Relaxed structures: HfTiB2

Biaxial strain was applied to HfTiB2 in the (001) plane. Positive strain is tensile. Indices refer to the conventional cell of the ordered crystal (P21/m). The atoms and the rest of the lattice relaxed, so that the only stress is the imposed one.

HfTiB2 (P21/m), relaxed in LDA (SIESTA):
{"group": "P2_1/m", "cell": {"a": 4.674, "b": 3.105, "c": 6.254, "beta": 91.36}, "sites": [["B", "2e", 0.0975, 0.25, 0.5315], ["B", "2e", 0.4022, 0.25, 0.0271], ["Hf", "2e", 0.375, 0.75, 0.3199], ["Ti", "2e", 0.1235, 0.75, 0.8245]]}

HfTiB2 (P21/m), -1% biaxial strain in the (001) plane, relaxed in PBE (GPAW):
{"group": "P2_1/m", "cell": {"a": 4.717, "b": 3.116, "c": 6.404, "beta": 91.39}, "sites": [["B", "2e", 0.0964, 0.25, 0.5307], ["B", "2e", 0.4035, 0.25, 0.0262], ["Hf", "2e", 0.3756, 0.75, 0.3188], ["Ti", "2e", 0.1235, 0.75, 0.8243]]}

HfTiB2 (P21/m), -1% biaxial strain in the (001) plane, relaxed in LDA (SIESTA):
{"group": "P2_1/m", "cell": {"a": 4.627, "b": 3.074, "c": 6.288, "beta": 91.33}, "sites": [["B", "2e", 0.0982, 0.25, 0.5314], ["B", "2e", 0.4009, 0.25, 0.0269], ["Hf", "2e", 0.3764, 0.75, 0.3195], ["Ti", "2e", 0.1222, 0.75, 0.8245]]}

HfTiB2 (P21/m), -0.5% biaxial strain in the (001) plane, relaxed in PBE (GPAW):
{"group": "P2_1/m", "cell": {"a": 4.741, "b": 3.132, "c": 6.388, "beta": 91.41}, "sites": [["B", "2e", 0.096, 0.25, 0.5307], ["B", "2e", 0.4041, 0.25, 0.0263], ["Hf", "2e", 0.3749, 0.75, 0.319], ["Ti", "2e", 0.1242, 0.75, 0.8243]]}

HfTiB2 (P21/m), -0.5% biaxial strain in the (001) plane, relaxed in LDA (SIESTA):
{"group": "P2_1/m", "cell": {"a": 4.651, "b": 3.09, "c": 6.27, "beta": 91.34}, "sites": [["B", "2e", 0.0979, 0.25, 0.5315], ["B", "2e", 0.4015, 0.25, 0.027], ["Hf", "2e", 0.3757, 0.75, 0.3197], ["Ti", "2e", 0.1228, 0.75, 0.8245]]}

HfTiB2 (P21/m), +0.5% biaxial strain in the (001) plane, relaxed in PBE (GPAW):
{"group": "P2_1/m", "cell": {"a": 4.788, "b": 3.163, "c": 6.355, "beta": 91.46}, "sites": [["B", "2e", 0.0953, 0.25, 0.5307], ["B", "2e", 0.4055, 0.25, 0.0264], ["Hf", "2e", 0.3735, 0.75, 0.3193], ["Ti", "2e", 0.1256, 0.75, 0.8241]]}

HfTiB2 (P21/m), +0.5% biaxial strain in the (001) plane, relaxed in LDA (SIESTA):
{"group": "P2_1/m", "cell": {"a": 4.697, "b": 3.121, "c": 6.237, "beta": 91.38}, "sites": [["B", "2e", 0.0971, 0.25, 0.5315], ["B", "2e", 0.4028, 0.25, 0.0272], ["Hf", "2e", 0.3744, 0.75, 0.3201], ["Ti", "2e", 0.1241, 0.75, 0.8245]]}

HfTiB2 (P21/m), +1% biaxial strain in the (001) plane, relaxed in PBE (GPAW):
{"group": "P2_1/m", "cell": {"a": 4.812, "b": 3.179, "c": 6.339, "beta": 91.49}, "sites": [["B", "2e", 0.0949, 0.25, 0.5307], ["B", "2e", 0.4062, 0.25, 0.0265], ["Hf", "2e", 0.3728, 0.75, 0.3195], ["Ti", "2e", 0.1263, 0.75, 0.824]]}

HfTiB2 (P21/m), +1% biaxial strain in the (001) plane, relaxed in LDA (SIESTA):
{"group": "P2_1/m", "cell": {"a": 4.721, "b": 3.137, "c": 6.22, "beta": 91.39}, "sites": [["B", "2e", 0.0967, 0.25, 0.5315], ["B", "2e", 0.4035, 0.25, 0.0273], ["Hf", "2e", 0.3736, 0.75, 0.3203], ["Ti", "2e", 0.1247, 0.75, 0.8246]]}

HfTiB2 (P21/m), +1% biaxial strain in the (001) plane, other dimensions held, relaxed in PBE (GPAW):
{"group": "P2_1/m", "cell": {"a": 4.812, "b": 3.179, "c": 6.372, "beta": 91.45}, "sites": [["B", "2e", 0.0949, 0.25, 0.5305], ["B", "2e", 0.4062, 0.25, 0.0265], ["Hf", "2e", 0.373, 0.75, 0.3192], ["Ti", "2e", 0.1262, 0.75, 0.8239]]}

HfTiB2 (P21/m), +1% biaxial strain in the (001) plane, other dimensions held, relaxed in LDA (SIESTA):
{"group": "P2_1/m", "cell": {"a": 4.721, "b": 3.137, "c": 6.253, "beta": 91.37}, "sites": [["B", "2e", 0.0968, 0.25, 0.5313], ["B", "2e", 0.4035, 0.25, 0.0272], ["Hf", "2e", 0.3739, 0.75, 0.3201], ["Ti", "2e", 0.1247, 0.75, 0.8244]]}
